Relaxed structures: HfTiO4

Films of HfTiO4 with (001) faces were cut to different thicknesses. Each has the bulk's composition, and bare surfaces. The in-plane lattice was held at the bulk's, and all atoms relaxed.

The (001) surface of HfTiO4 (P-421m), 6.2 Å film, relaxed in PBEsol:
12
Lattice="4.7111 0 0 0 4.7111 0 0 0 17.5798" pbc="T T F"
O 1.101 1.255 6.37
O 3.61 3.456 6.37
Ti 2.356 0 6.901
Hf 0 2.356 7.594
O 3.294 0.938 8.11
O 1.417 3.773 8.11
O 0.938 1.417 9.469
O 3.773 3.294 9.469
Hf 2.356 0 9.986
Ti 0 2.356 10.678
O 3.456 1.101 11.21
O 1.255 3.61 11.21

The (001) surface of HfTiO4 (P-421m), 12.3 Å film, relaxed in PBEsol:
24
Lattice="4.7111 0 0 0 4.7111 0 0 0 23.7378" pbc="T T F"
O 1.405 0.951 6.44
O 3.306 3.76 6.44
Hf 0 2.356 6.791
Ti 2.356 0 7.673
O 3.729 1.374 8.089
O 0.982 3.337 8.089
O 1.362 0.993 9.452
O 3.349 3.718 9.452
Ti 0 2.356 9.759
Hf 2.356 0 10.865
O 3.811 1.455 11.096
O 0.9 3.256 11.096
O 1.455 0.9 12.641
O 3.256 3.811 12.641
Hf 0 2.356 12.873
Ti 2.356 0 13.979
O 3.718 1.362 14.285
O 0.993 3.349 14.285
O 1.374 0.982 15.649
O 3.337 3.729 15.649
Ti 0 2.356 16.065
Hf 2.356 0 16.947
O 3.76 1.405 17.298
O 0.951 3.306 17.298

The (001) surface of HfTiO4 (P-421m), 18.5 Å film, relaxed in PBEsol:
36
Lattice="4.7111 0 0 0 4.7111 0 0 0 29.8957" pbc="T T F"
O 1.409 0.947 6.456
O 3.302 3.764 6.456
Hf 0 2.356 6.771
Ti 2.356 0 7.703
O 3.739 1.384 8.084
O 0.972 3.327 8.084
O 1.371 0.985 9.459
O 3.34 3.726 9.459
Ti 0 2.356 9.714
Hf 2.356 0 10.913
O 3.812 1.457 11.068
O 0.899 3.254 11.068
O 1.462 0.894 12.67
O 3.249 3.818 12.67
Hf 0 2.356 12.781
Ti 2.356 0 14.093
O 3.755 1.399 14.275
O 0.956 3.312 14.275
O 1.399 0.956 15.621
O 3.312 3.755 15.621
Ti 0 2.356 15.802
Hf 2.356 0 17.115
O 3.818 1.462 17.226
O 0.894 3.249 17.226
O 1.457 0.899 18.828
O 3.254 3.812 18.828
Hf 0 2.356 18.982
Ti 2.356 0 20.182
O 3.726 1.371 20.437
O 0.985 3.34 20.437
O 1.384 0.972 21.812
O 3.327 3.739 21.812
Ti 0 2.356 22.193
Hf 2.356 0 23.125
O 3.764 1.409 23.44
O 0.947 3.302 23.44
